Orthorhombic Rb2MnO3 from first principles

The starting structure is that of Rb2TiO3 (Cmce), with Ti replaced by Mn.

VASP relaxed the atoms and the lattice in PBE+U, with PBE PAW potentials (O, Mn_pv, Rb_sv), a 520 eV cutoff, Gaussian smearing of 0.05 eV, U = 3.9 eV on Mn d and 4×4×2 k-points along the computed cell's own vectors. r2SCAN was run once at that geometry, with no U, from the same starting spins. The spins are collinear and spin–orbit coupling is left out, so no moment has an orbital part. An atom's moment is the part within a sphere round it, so the atoms' moments needn't add up to the cell's. In a test, such moments on V to Ni lay typically 0.2 to 0.4 μB from measured ordered moments. In a test, a search of spin orders like the one below ended with antiparallel spins for three in four known antiferromagnets, and with parallel ones for seven in eight ferromagnets.

Computing times, on virtual CPUs of a shared server
Method | k-points | Work | Runs | Total CPU time
PBE+U (VASP) | 4×4×2 | 1 cell of 24 atoms, relaxed | 5 | 3.9 h
r2SCAN (VASP) | 4×4×2 | 1 cell of 24 atoms, fixed geometry | 1 | 2 h
A total includes any relaxation, mostly from another method's geometry, and further runs for band edges, spin states, other properties or references, whose cells and meshes can differ.

The PBE+U formation energy is against the pure elements, each relaxed by the same method but with no U on Mn. It includes the fitted corrections of Wang et al. (2021) that the Materials Project uses: −0.687 eV for each O and −1.668 eV for each Mn. In a test on known compounds, such values lay typically 0.05 eV per atom from measured enthalpies, and over 0.18 in one case of ten. It doesn't show whether the crystal is stable against other compounds.

Net spin moment of the 24-atom cell: PBE+U gives 12.00 μB, r2SCAN gives 12.00 μB
Formation energy: PBE+U gives −1.789 eV/atom
Volume: PBE+U gives 20.24 Å³ per atom

In PBE+U the state given has parallel spins, and a gap at the computed k-points. Its spins started with sizes of 5 μB on Mn. The crystal was first relaxed from a start with parallel spins, and two other patterns of signs were then tried at that geometry. The first state is the one given. The nearest other had antiparallel spins that cancel, and lay within 1 meV per atom of Mn of it, above or below. So small a difference leaves the true order open. The relaxation kept the symmetry of the atoms and their starting spins. Any distortions of under 0.02 Å were then averaged out.

The crystal is orthorhombic, Cmce (No. 64), with a = 5.999 Å, b = 12.005 Å, c = 13.489 Å. These and the sites are of the conventional cell, and the computed one has 24 atoms.

Element | Site | Position | Spin moment in PBE+U (μB) | Spin moment in r2SCAN (μB)
O | 8e | 1/4, 0.2372, 1/4 | −0.08 | 0.00
O | 8f | 0, 0.4006, 0.1336 | −0.07 | 0.02
O | 8f | 0, 0.1678, 0.0674 | −0.08 | 0.02
Mn | 8f | 0, 0.2600, 0.1678 | 3.12 | 2.83
Rb | 8f | 0, 0.1358, 0.4218 | 0.00 | 0.00
Rb | 8f | 0, 0.4385, 0.3620 | 0.00 | 0.00